Relaxed structures: Sn8S2Se3Te3

In Sn8S2Se3Te3, every Sn atom was replaced by Zn, Ge or Cd. Each began in the structure of Sn8S2Se3Te3, and the atoms and the lattice relaxed within its symmetry.

Cd8S2Se3Te3 (Pmm2), held on the lattice of Sn8S2Se3Te3, relaxed in PBE (VASP):
{"group": "Pmm2", "cell": {"a": 4.347, "b": 8.688, "c": 12.571}, "sites": [["Cd", "1c", 0.5, 0, 0.4959], ["Cd", "1c", 0.5, 0, 0.9683], ["Cd", "1d", 0.5, 0.5, 0.5262], ["Cd", "1d", 0.5, 0.5, 0.9826], ["Cd", "2g", 0, 0.259, 0.751], ["Cd", "2g", 0, 0.2691, 0.3032], ["S", "2g", 0, 0.2948, 0.5085], ["Se", "1d", 0.5, 0.5, 0.7608], ["Se", "2g", 0, 0.2245, 0.9669], ["Te", "1c", 0.5, 0, 0.276], ["Te", "1c", 0.5, 0, 0.7134], ["Te", "1d", 0.5, 0.5, 0.2175]]}
